Monoclinic TiNbO4 from first principles

This crystal was derived from YNbO4 (P21; itself made from ZrO2 by substitution) by replacing Y by Ti.

Method
We optimised the atoms and lattice with plane-wave PBEsol, keeping the symmetry. For comparison we relaxed it with the machine-learned potential MACE-MPA-0.

Computing times, on virtual CPUs of a shared Intel Xeon (Granite Rapids) server
Method | k-points | One run
PBEsol | 6×6×6 | 2 min on 1 CPU
r2SCAN | 6×6×6 | 95 s on 1 CPU
HSE03 | 3×3×3 | 3.8 min on 1 CPU
MACE-MPA-0 | n/a | under 1 s on 1 CPU
One run is the wall time to compute the 12-atom cell from scratch, at fixed geometry with those k-points, plus any analysis of its bands, orbitals and charges, which differs between methods.

The density of states is a broadened average over interpolated bands, and can be 20% or more from the value at the Fermi level itself.

Structure
Monoclinic, P21 (No. 4), with a = 4.912 Å, b = 4.926 Å, c = 5.130 Å, β = 102.2°
O 2a (0.066, 0.168, 0.602), 2a (0.066, 0.329, 0.097), 2a (0.439, 0.755, 0.227), 2a (0.569, 0.249, 0.268)
Ti 2a (0.279, 0.053, 0.960)
Nb 2a (0.284, 0.445, 0.455)

Properties
Property | Method and value
Formation energy (eV/atom) | PBEsol gives −2.867, MACE-MPA-0 gives −2.862
Volume per atom (Å³) | PBEsol gives 10.11, MACE-MPA-0 gives 10.69
Bulk modulus (GPa) | MACE-MPA-0 gives 194
Density of states within 0.4 eV of E_F (states/eV per atom) | PBEsol gives 0.46

It has no band gap in PBEsol, and the states at the Fermi level are mainly Nb d and Ti d.

Experiment
A sample of this composition has been made, with a cell that fits P42/mnm (quoted by Hiroi, 2015).

Stability
At 0 K, MACE-MPA-0 finds no imaginary vibration at the zone centre.